Relaxed structures: RhZn

The outermost plane of Rh on both faces of a (110) film of RhZn was replaced by Ni, Ag or Au. The film has 10 atoms in its cell. They relaxed, at the in-plane lattice that an earlier step gave it.

A (110) film of RhZn, about 10 Å thick, relaxed in PBEsol (Quantum ESPRESSO):
10
Lattice="2.9728 0 0 0 4.2042 0 0 0 21.4058" pbc="T T F"
Zn 1.486 0 6.435
Rh 0 2.102 6.584
Rh 0 0 8.589
Zn 1.486 2.102 8.625
Zn 1.486 0 10.703
Rh 0 2.102 10.703
Rh 0 0 12.817
Zn 1.486 2.102 12.781
Rh 0 2.102 14.822
Zn 1.486 0 14.971

A (110) film of RhZn, about 10 Å thick, relaxed in LDA (our DFT code):
10
Lattice="2.9728 0 0 0 4.2042 0 0 0 21.4058" pbc="T T F"
Zn 1.486 0 6.518
Rh 0 2.102 6.659
Rh 0 0 8.626
Zn 1.486 2.102 8.661
Zn 1.486 0 10.703
Rh 0 2.102 10.703
Zn 1.486 2.102 12.745
Rh 0 0 12.78
Rh 0 2.102 14.747
Zn 1.486 0 14.888

A (110) film of RhZn, about 10 Å thick, with Ni for the outermost Rh, relaxed in PBEsol (Quantum ESPRESSO):
10
Lattice="2.9728 0 0 0 4.2042 0 0 0 21.5288" pbc="T T F"
Zn 1.486 0 6.563
Ni 0 2.102 6.797
Rh 0 0 8.616
Zn 1.486 2.102 8.703
Zn 1.486 0 10.764
Rh 0 2.102 10.764
Zn 1.486 2.102 12.825
Rh 0 0 12.913
Ni 0 2.102 14.732
Zn 1.486 0 14.966

A (110) film of RhZn, about 10 Å thick, with Ag for the outermost Rh, relaxed in PBEsol (Quantum ESPRESSO):
10
Lattice="2.9728 0 0 0 4.2042 0 0 0 21.5288" pbc="T T F"
Zn 1.486 0 6.511
Ag 0 2.102 6.471
Rh 0 0 8.605
Zn 1.486 2.102 8.712
Zn 1.486 0 10.764
Rh 0 2.102 10.764
Zn 1.486 2.102 12.817
Rh 0 0 12.924
Zn 1.486 0 15.018
Ag 0 2.102 15.058

A (110) film of RhZn, about 10 Å thick, with Au for the outermost Rh, relaxed in PBEsol (Quantum ESPRESSO):
10
Lattice="2.9728 0 0 0 4.2042 0 0 0 21.5288" pbc="T T F"
Zn 1.486 0 6.442
Au 0 2.102 6.499
Rh 0 0 8.61
Zn 1.486 2.102 8.714
Zn 1.486 0 10.764
Rh 0 2.102 10.764
Zn 1.486 2.102 12.815
Rh 0 0 12.919
Au 0 2.102 15.029
Zn 1.486 0 15.087

A (110) film of RhZn, about 10 Å thick, with Au for the outermost Rh, relaxed in LDA (our DFT code):
10
Lattice="2.9728 0 0 0 4.2042 0 0 0 21.5288" pbc="T T F"
Zn 1.486 0 6.528
Au 0 2.102 6.582
Rh 0 0 8.655
Zn 1.486 2.102 8.748
Zn 1.486 0 10.764
Rh 0 2.102 10.764
Zn 1.486 2.102 12.781
Rh 0 0 12.874
Au 0 2.102 14.947
Zn 1.486 0 15.001
